Relaxed structures: MgCdAl4O8

In MgCdAl4O8, every Cd atom was replaced by Ca, Zn, Hg or Pb. Each began in the structure of MgCdAl4O8, and the atoms and the lattice relaxed within its symmetry.

MgPbAl4O8 (F-43m), relaxed in r2SCAN (VASP):
{"group": "F-43m", "cell": {"a": 8.426}, "sites": [["Al", "16e", 0.1255, 0.1255, 0.8745], ["Mg", "4c", 0.25, 0.25, 0.25], ["O", "16e", 0.11, 0.11, 0.11], ["O", "16e", 0.1499, 0.1499, 0.6499], ["Pb", "4b", 0, 0, 0.5]]}

MgPbAl4O8 (F-43m), held on the lattice of MgCdAl4O8, relaxed in PBEsol (VASP):
{"group": "F-43m", "cell": {"a": 8.261}, "sites": [["Al", "16e", 0.1247, 0.1247, 0.8752], ["Mg", "4c", 0.25, 0.25, 0.25], ["O", "16e", 0.1108, 0.1108, 0.1108], ["O", "16e", 0.1493, 0.1493, 0.6493], ["Pb", "4b", 0, 0, 0.5]]}
